Relaxed structures: Ba2Mg3AlGe4

The amount of As in Ba2Mg3AlGe4 was varied, by putting it in place of one Ge atom (site 1 of 3) in cells of 50, 20 and 10 atoms. In each cell the atoms and the lattice relaxed.

Ba2Mg3AlGe4 (P-4m2), relaxed in PBEsol (our DFT code):
{"group": "P-4m2", "cell": {"a": 4.631, "c": 10.979}, "sites": [["Al", "1b", 0.5, 0.5, 0], ["Ba", "2g", 0, 0.5, 0.2555], ["Ge", "1c", 0.5, 0.5, 0.5], ["Ge", "1d", 0, 0, 0.5], ["Ge", "2g", 0, 0.5, 0.871], ["Mg", "1a", 0, 0, 0], ["Mg", "2g", 0, 0.5, 0.6259]]}

Ba2Mg3AlGe4 (P-4m2), relaxed in PBEsol+D3(BJ) (GPAW):
{"group": "P-4m2", "cell": {"a": 4.564, "c": 10.877}, "sites": [["Al", "1b", 0.5, 0.5, 0], ["Ba", "2g", 0, 0.5, 0.2551], ["Ge", "1c", 0.5, 0.5, 0.5], ["Ge", "1d", 0, 0, 0.5], ["Ge", "2g", 0, 0.5, 0.8704], ["Mg", "1a", 0, 0, 0], ["Mg", "2g", 0, 0.5, 0.6269]]}

Ba2Mg3AlGe4 (P-4m2), relaxed in r2SCAN+D3(BJ)-ATM+SOC (our DFT code):
{"group": "P-4m2", "cell": {"a": 4.652, "c": 10.993}, "sites": [["Al", "1b", 0.5, 0.5, 0], ["Ba", "2g", 0, 0.5, 0.2568], ["Ge", "1c", 0.5, 0.5, 0.5], ["Ge", "1d", 0, 0, 0.5], ["Ge", "2g", 0, 0.5, 0.8712], ["Mg", "1a", 0, 0, 0], ["Mg", "2g", 0, 0.5, 0.624]]}

Ba2Mg3AlGe4 (P-4m2), relaxed in HSE06 (our DFT code):
{"group": "P-4m2", "cell": {"a": 4.67, "c": 11.074}, "sites": [["Al", "1b", 0.5, 0.5, 0], ["Ba", "2g", 0, 0.5, 0.2568], ["Ge", "1c", 0.5, 0.5, 0.5], ["Ge", "1d", 0, 0, 0.5], ["Ge", "2g", 0, 0.5, 0.8713], ["Mg", "1a", 0, 0, 0], ["Mg", "2g", 0, 0.5, 0.6252]]}

As substituting for Ge (site 1 of 3) in Ba2Mg3AlGe4 (P-4m2), 5% As, relaxed in r2SCAN (our DFT code) (doubtful: the cells may differ in a second way, such as a distortion that only some of them made, so their differences needn't come from the stated change):
{"group": "P-4", "cell": {"a": 10.5, "c": 10.987}, "sites": [["Al", "1c", 0.5, 0.5, 0], ["Al", "4h", 0.1001, 0.6984, 0.0009], ["As", "1d", 0.5, 0.5, 0.5], ["Ba", "2g", 0, 0.5, 0.2541], ["Ba", "4h", 0.1077, 0.1968, 0.7468], ["Ba", "4h", 0.305, 0.5959, 0.7374], ["Ge", "1b", 0, 0, 0.5], ["Ge", "2g", 0, 0.5, 0.88], ["Ge", "4h", 0.0708, 0.6986, 0.4987], ["Ge", "4h", 0.1052, 0.1986, 0.1261], ["Ge", "4h", 0.1776, 0.3924, 0.5014], ["Ge", "4h", 0.301, 0.5991, 0.1355], ["Mg", "1a", 0, 0, 0], ["Mg", "2g", 0, 0.5, 0.6392], ["Mg", "4h", 0.1147, 0.1871, 0.3713], ["Mg", "4h", 0.2055, 0.4003, 0.0012], ["Mg", "4h", 0.2914, 0.603, 0.3976]]}

As substituting for Ge (site 1 of 3) in Ba2Mg3AlGe4 (P-4m2), 5% As, relaxed in PBEsol (our DFT code) (doubtful: the cells may differ in a second way, such as a distortion that only some of them made, so their differences needn't come from the stated change):
{"group": "P-4", "cell": {"a": 10.395, "c": 10.923}, "sites": [["Al", "1c", 0.5, 0.5, 0], ["Al", "4h", 0.1011, 0.7001, 0.0026], ["As", "1d", 0.5, 0.5, 0.5], ["Ba", "2g", 0, 0.5, 0.2493], ["Ba", "4h", 0.105, 0.1966, 0.7483], ["Ba", "4h", 0.3049, 0.5981, 0.7412], ["Ge", "1b", 0, 0, 0.5], ["Ge", "2g", 0, 0.5, 0.885], ["Ge", "4h", 0.0774, 0.6907, 0.4993], ["Ge", "4h", 0.1038, 0.1989, 0.1276], ["Ge", "4h", 0.1777, 0.4017, 0.5011], ["Ge", "4h", 0.3017, 0.5994, 0.1355], ["Mg", "1a", 0, 0, 0], ["Mg", "2g", 0, 0.5, 0.6486], ["Mg", "4h", 0.1132, 0.1908, 0.373], ["Mg", "4h", 0.2061, 0.3999, 0.0016], ["Mg", "4h", 0.297, 0.6066, 0.39]]}

As substituting for Ge (site 1 of 3) in Ba2Mg3AlGe4 (P-4m2), 5% As, relaxed in r2SCAN+D3(BJ)-ATM+SOC (our DFT code) (doubtful: the cells may differ in a second way, such as a distortion that only some of them made, so their differences needn't come from the stated change):
{"group": "P-4", "cell": {"a": 10.444, "c": 10.931}, "sites": [["Al", "1c", 0.5, 0.5, 0], ["Al", "4h", 0.1002, 0.6985, 0.001], ["As", "1d", 0.5, 0.5, 0.5], ["Ba", "2g", 0, 0.5, 0.2537], ["Ba", "4h", 0.1075, 0.1969, 0.747], ["Ba", "4h", 0.3048, 0.5961, 0.7374], ["Ge", "1b", 0, 0, 0.5], ["Ge", "2g", 0, 0.5, 0.88], ["Ge", "4h", 0.0714, 0.6985, 0.4987], ["Ge", "4h", 0.1049, 0.1988, 0.1262], ["Ge", "4h", 0.1779, 0.3928, 0.5013], ["Ge", "4h", 0.3011, 0.5991, 0.1358], ["Mg", "1a", 0, 0, 0], ["Mg", "2g", 0, 0.5, 0.6395], ["Mg", "4h", 0.1146, 0.1872, 0.3711], ["Mg", "4h", 0.2056, 0.4004, 0.0012], ["Mg", "4h", 0.2915, 0.6032, 0.3967]]}

As substituting for Ge (site 1 of 3) in Ba2Mg3AlGe4 (P-4m2), 5% As, relaxed in HSE06 (our DFT code) (doubtful: the cells may differ in a second way, such as a distortion that only some of them made, so their differences needn't come from the stated change):
{"group": "P-4", "cell": {"a": 10.487, "c": 11.01}, "sites": [["Al", "1c", 0.5, 0.5, 0], ["Al", "4h", 0.1006, 0.6995, 0.0022], ["As", "1d", 0.5, 0.5, 0.5], ["Ba", "2g", 0, 0.5, 0.251], ["Ba", "4h", 0.107, 0.1961, 0.7471], ["Ba", "4h", 0.3061, 0.5966, 0.7387], ["Ge", "1b", 0, 0, 0.5], ["Ge", "2g", 0, 0.5, 0.8847], ["Ge", "4h", 0.0719, 0.6918, 0.4988], ["Ge", "4h", 0.1049, 0.1984, 0.1272], ["Ge", "4h", 0.1745, 0.3983, 0.5019], ["Ge", "4h", 0.3014, 0.5994, 0.1357], ["Mg", "1a", 0, 0, 0], ["Mg", "2g", 0, 0.5, 0.6482], ["Mg", "4h", 0.1165, 0.1887, 0.3727], ["Mg", "4h", 0.2062, 0.3998, 0.0017], ["Mg", "4h", 0.2952, 0.6056, 0.395]]}

As substituting for Ge (site 1 of 3) in Ba2Mg3AlGe4 (P-4m2), 12.5% As, relaxed in r2SCAN (our DFT code) (doubtful: the k-mesh, or the interpolation on it, may be too coarse):
{"group": "I-42m", "cell": {"a": 6.661, "c": 21.86}, "sites": [["Al", "4e", 0, 0, 0.2499], ["As", "2a", 0, 0, 0], ["Ba", "8i", 0.2483, 0.2483, 0.6224], ["Ge", "2b", 0, 0, 0.5], ["Ge", "4c", 0, 0.5, 0], ["Ge", "8i", 0.2484, 0.2484, 0.8141], ["Mg", "4d", 0, 0.5, 0.25], ["Mg", "8i", 0.2493, 0.2493, 0.4387]]}

As substituting for Ge (site 1 of 3) in Ba2Mg3AlGe4 (P-4m2), 12.5% As, relaxed in PBEsol (our DFT code) (doubtful: the k-mesh, or the interpolation on it, may be too coarse):
{"group": "I-42m", "cell": {"a": 6.591, "c": 21.745}, "sites": [["Al", "4e", 0, 0, 0.2501], ["As", "2a", 0, 0, 0], ["Ba", "8i", 0.2486, 0.2486, 0.6229], ["Ge", "2b", 0, 0, 0.5], ["Ge", "4c", 0, 0.5, 0], ["Ge", "8i", 0.2485, 0.2485, 0.8142], ["Mg", "4d", 0, 0.5, 0.25], ["Mg", "8i", 0.2495, 0.2495, 0.4375]]}

As substituting for Ge (site 1 of 3) in Ba2Mg3AlGe4 (P-4m2), 12.5% As, relaxed in r2SCAN+D3(BJ)-ATM+SOC (our DFT code) (doubtful: the k-mesh, or the interpolation on it, may be too coarse):
{"group": "I-42m", "cell": {"a": 6.624, "c": 21.757}, "sites": [["Al", "4e", 0, 0, 0.25], ["As", "2a", 0, 0, 0], ["Ba", "8i", 0.2484, 0.2484, 0.6225], ["Ge", "2b", 0, 0, 0.5], ["Ge", "4c", 0, 0.5, 0], ["Ge", "8i", 0.2485, 0.2485, 0.8142], ["Mg", "4d", 0, 0.5, 0.25], ["Mg", "8i", 0.2493, 0.2493, 0.4385]]}

As substituting for Ge (site 1 of 3) in Ba2Mg3AlGe4 (P-4m2), 12.5% As, relaxed in HSE06 (our DFT code) (doubtful: the k-mesh, or the interpolation on it, may be too coarse):
{"group": "I-42m", "cell": {"a": 6.65, "c": 21.915}, "sites": [["Al", "4e", 0, 0, 0.25], ["As", "2a", 0, 0, 0], ["Ba", "8i", 0.2482, 0.2482, 0.6227], ["Ge", "2b", 0, 0, 0.5], ["Ge", "4c", 0, 0.5, 0], ["Ge", "8i", 0.2484, 0.2484, 0.814], ["Mg", "4d", 0, 0.5, 0.25], ["Mg", "8i", 0.2496, 0.2496, 0.4378]]}

As substituting for Ge (site 1 of 3) in Ba2Mg3AlGe4 (P-4m2), 25% As, relaxed in r2SCAN (our DFT code):
10
Lattice="4.7555 0 0 0 4.7555 0 0 0 10.7659" pbc="T T T"
Mg 0 0 0
Al 2.378 2.378 0
Ge 2.378 0 1.383
Ba 0 2.378 2.791
Mg 2.378 0 4.114
Ge 0 0 5.383
As 2.378 2.378 5.383
Mg 0 2.378 6.652
Ba 2.378 0 7.975
Ge 0 2.378 9.383

As substituting for Ge (site 1 of 3) in Ba2Mg3AlGe4 (P-4m2), 25% As, relaxed in PBEsol (our DFT code):
10
Lattice="4.709 0 0 0 4.709 0 0 0 10.6987" pbc="T T T"
Mg 0 0 0
Al 2.355 2.355 0
Ge 2.355 0 1.37
Ba 0 2.355 2.751
Mg 2.355 0 4.054
Ge 0 0 5.349
As 2.355 2.355 5.349
Mg 0 2.355 6.645
Ba 2.355 0 7.948
Ge 0 2.355 9.329

As substituting for Ge (site 1 of 3) in Ba2Mg3AlGe4 (P-4m2), 25% As, relaxed in PBEsol+D3(BJ) (GPAW):
10
Lattice="4.6398 0 0 0 4.6398 0 0 0 10.5967" pbc="T T T"
Mg 0 0 0
Al 2.32 2.32 0
Ge 2.32 0 1.364
Ba 0 2.32 2.718
Mg 2.32 0 4.005
Ge 0 0 5.298
As 2.32 2.32 5.298
Mg 0 2.32 6.591
Ba 2.32 0 7.879
Ge 0 2.32 9.233

As substituting for Ge (site 1 of 3) in Ba2Mg3AlGe4 (P-4m2), 25% As, relaxed in r2SCAN+D3(BJ)-ATM+SOC (our DFT code):
10
Lattice="4.7294 0 0 0 4.7294 0 0 0 10.7128" pbc="T T T"
Mg 0 0 0
Al 2.365 2.365 0
Ge 2.365 0 1.377
Ba 0 2.365 2.773
Mg 2.365 0 4.089
Ge 0 0 5.356
As 2.365 2.365 5.356
Mg 0 2.365 6.624
Ba 2.365 0 7.94
Ge 0 2.365 9.336

As substituting for Ge (site 1 of 3) in Ba2Mg3AlGe4 (P-4m2), 25% As, relaxed in HSE06 (our DFT code):
10
Lattice="4.7476 0 0 0 4.7476 0 0 0 10.7934" pbc="T T T"
Mg 0 0 0
Al 2.374 2.374 0
Ge 2.374 0 1.386
Ba 0 2.374 2.794
Mg 2.374 0 4.106
Ge 0 0 5.397
As 2.374 2.374 5.397
Mg 0 2.374 6.687
Ba 2.374 0 7.999
Ge 0 2.374 9.407
